Relaxed structures: YTaO4

In YTaO4, every Y atom was replaced by Al, Sc or La. Each began in the structure of YTaO4, and the atoms and the lattice relaxed within its symmetry.

YTaO4 (P-4m2), unstable to distortion according to a learned potential, relaxed in PBE (GPAW):
{"group": "P-4m2", "cell": {"a": 3.589, "c": 5.412}, "sites": [["O", "2g", 0, 0.5, 0.1754], ["O", "2g", 0, 0.5, 0.7289], ["Ta", "1a", 0, 0, 0], ["Y", "1c", 0.5, 0.5, 0.5]]}

ScTaO4 (P-4m2), unstable to distortion according to a learned potential, relaxed in PBE (GPAW):
{"group": "P-4m2", "cell": {"a": 3.516, "c": 5.228}, "sites": [["O", "2g", 0, 0.5, 0.1766], ["O", "2g", 0, 0.5, 0.706], ["Sc", "1c", 0.5, 0.5, 0.5], ["Ta", "1a", 0, 0, 0]]}

ScTaO4 (P-4m2), held on the lattice of YTaO4, relaxed in PBE (GPAW):
{"group": "P-4m2", "cell": {"a": 3.589, "c": 5.412}, "sites": [["O", "2g", 0, 0.5, 0.1606], ["O", "2g", 0, 0.5, 0.6959], ["Sc", "1c", 0.5, 0.5, 0.5], ["Ta", "1a", 0, 0, 0]]}
